Orthorhombic Ca2NiF6 from first principles

The starting structure is that of Sr2CuF6 (Cmce), with Cu replaced by Ni, and Sr replaced by Ca.

Method
VASP relaxed the atoms and the lattice in PBE+U, with PBE PAW potentials (F, Ca_pv, Ni_pv), a 520 eV cutoff, Gaussian smearing of 0.05 eV, U = 6.2 eV on Ni d and 5×5×4 k-points along the computed cell's own vectors. r2SCAN was run once at that geometry, with no U, from the same starting spins. The spins are collinear and spin–orbit coupling is left out, so no moment has an orbital part. An atom's moment is the part within a sphere round it, so the atoms' moments needn't add up to the cell's. In a test, such moments on V to Ni lay typically 0.2 to 0.4 μB from measured ordered moments. In a test, a search of spin orders like the one below ended with antiparallel spins for three in four known antiferromagnets, and with parallel ones for seven in eight ferromagnets.

Computing times, on virtual CPUs of a shared Intel Xeon server
Method | k-points | Work | Runs | Total CPU time
PBE+U (VASP) | 5×5×4 | 1 cell of 18 atoms, relaxed | 3 | 3.6 h
r2SCAN (VASP) | 5×5×4 | 1 cell of 18 atoms, fixed geometry | 1 | 2.3 h
A total includes any relaxation, mostly from another method's geometry, and further runs for band edges, spin states, other properties or references, whose cells and meshes can differ.

A machine-learned potential finds that the relaxed structure, once disturbed, distorts and gains about 22 meV per atom or more. The PBE+U formation energy is against the pure elements, each relaxed by the same method but with no U on Ni. It includes the fitted corrections of Wang et al. (2021) that the Materials Project uses: −0.462 eV for each F and −2.541 eV for each Ni. In a test on known compounds, such values lay typically 0.05 eV per atom from measured enthalpies, and over 0.18 in one case of ten. It doesn't show whether the crystal is stable against other compounds.

Results
Property | Method and value
Net spin moment of the 18-atom cell | PBE+U gives 4.00 μB, r2SCAN gives 4.00 μB
Formation energy | PBE+U gives −3.565 eV/atom
Volume | PBE+U gives 13.21 Å³ per atom

In PBE+U the state given has parallel spins, and a gap at the computed k-points. Its spins started with sizes of 3 μB on Ni. The crystal was first relaxed from a start with parallel spins, and one other pattern of signs was then tried at that geometry. The first state is the one given. The other had antiparallel spins that cancel, and lay within 1 meV per atom of Ni of it, above or below. So small a difference leaves the true order open. The relaxation kept the symmetry of the atoms and their starting spins. Any distortions of under 0.02 Å were then averaged out.

Structure
The crystal is orthorhombic (Cmce). Its 18-atom cell in extended XYZ format, in Å:
18
Lattice="8.0499 -2.7198 0 8.0499 2.7198 0 0 0 5.4323" pbc="T T T"
F 9.375 -1.69 1.681
F 4.025 -1.3 1.358
F 4.025 1.3 4.074
F 6.725 1.69 3.751
F 12.075 1.3 4.074
F 9.375 1.69 3.751
F 6.725 -1.03 4.397
F 9.375 -1.03 4.397
F 12.075 -1.3 1.358
F 6.725 1.03 1.035
F 9.375 1.03 1.035
F 6.725 -1.69 1.681
Ca 5.4 0 2.716
Ca 13.45 0 0
Ca 2.65 0 0
Ca 10.7 0 2.716
Ni 0 0 2.716
Ni 8.05 0 0

Spin moments in μB, in the same order of atoms:
PBE+U: 0.03 0.00 0.00 0.03 0.00 0.03 0.03 0.03 0.00 0.03 0.03 0.03 0.00 0.00 0.00 0.00 1.84 1.84
r2SCAN: 0.04 0.00 0.00 0.04 0.00 0.04 0.04 0.04 0.00 0.04 0.04 0.04 0.00 0.00 0.00 0.00 1.77 1.77